Relaxed structures: Ba3ZrHf2O9

Biaxial strain was applied to Ba3ZrHf2O9 in the (001) plane. Positive strain is tensile. The atoms and the rest of the lattice relaxed, so that the only stress is the imposed one.

Ba3ZrHf2O9 (P4/mmm), relaxed in PBEsol (VASP):
{"group": "P4/mmm", "cell": {"a": 4.158, "c": 12.476}, "sites": [["Ba", "1c", 0.5, 0.5, 0], ["Ba", "2h", 0.5, 0.5, 0.3323], ["Hf", "2g", 0, 0, 0.166], ["O", "1a", 0, 0, 0], ["O", "2e", 0, 0.5, 0.5], ["O", "2g", 0, 0, 0.3318], ["O", "4i", 0, 0.5, 0.1661], ["Zr", "1b", 0, 0, 0.5]]}

Ba3ZrHf2O9 (P4/mmm), -0.5% biaxial strain in the (001) plane, relaxed in PBEsol (VASP):
{"group": "P4/mmm", "cell": {"a": 4.137, "c": 12.508}, "sites": [["Ba", "1c", 0.5, 0.5, 0], ["Ba", "2h", 0.5, 0.5, 0.3322], ["Hf", "2g", 0, 0, 0.166], ["O", "1a", 0, 0, 0], ["O", "2e", 0, 0.5, 0.5], ["O", "2g", 0, 0, 0.3318], ["O", "4i", 0, 0.5, 0.1661], ["Zr", "1b", 0, 0, 0.5]]}

Ba3ZrHf2O9 (P4/mmm), +0.5% biaxial strain in the (001) plane, relaxed in PBEsol (VASP):
{"group": "P4/mmm", "cell": {"a": 4.179, "c": 12.446}, "sites": [["Ba", "1c", 0.5, 0.5, 0], ["Ba", "2h", 0.5, 0.5, 0.3323], ["Hf", "2g", 0, 0, 0.166], ["O", "1a", 0, 0, 0], ["O", "2e", 0, 0.5, 0.5], ["O", "2g", 0, 0, 0.3318], ["O", "4i", 0, 0.5, 0.1661], ["Zr", "1b", 0, 0, 0.5]]}

Ba3ZrHf2O9 (P4/mmm), +1% biaxial strain in the (001) plane, relaxed in PBEsol (VASP) (doubtful):
{"group": "P4/mmm", "cell": {"a": 4.2, "c": 12.417}, "sites": [["Ba", "1c", 0.5, 0.5, 0], ["Ba", "2h", 0.5, 0.5, 0.3323], ["Hf", "2g", 0, 0, 0.166], ["O", "1a", 0, 0, 0], ["O", "2e", 0, 0.5, 0.5], ["O", "2g", 0, 0, 0.3318], ["O", "4i", 0, 0.5, 0.1661], ["Zr", "1b", 0, 0, 0.5]]}

Ba3ZrHf2O9 (P4/mmm), +1% biaxial strain in the (001) plane, relaxed in r2SCAN (VASP):
{"group": "P4/mmm", "cell": {"a": 4.219, "c": 12.471}, "sites": [["Ba", "1c", 0.5, 0.5, 0], ["Ba", "2h", 0.5, 0.5, 0.3321], ["Hf", "2g", 0, 0, 0.1659], ["O", "1a", 0, 0, 0], ["O", "2e", 0, 0.5, 0.5], ["O", "2g", 0, 0, 0.3315], ["O", "4i", 0, 0.5, 0.166], ["Zr", "1b", 0, 0, 0.5]]}

Ba3ZrHf2O9 (P4/mmm), +1% biaxial strain in the (001) plane, other dimensions held, relaxed in PBEsol (VASP):
{"group": "P4/mmm", "cell": {"a": 4.2, "c": 12.476}, "sites": [["Ba", "1c", 0.5, 0.5, 0], ["Ba", "2h", 0.5, 0.5, 0.3323], ["Hf", "2g", 0, 0, 0.166], ["O", "1a", 0, 0, 0], ["O", "2e", 0, 0.5, 0.5], ["O", "2g", 0, 0, 0.3318], ["O", "4i", 0, 0.5, 0.1661], ["Zr", "1b", 0, 0, 0.5]]}
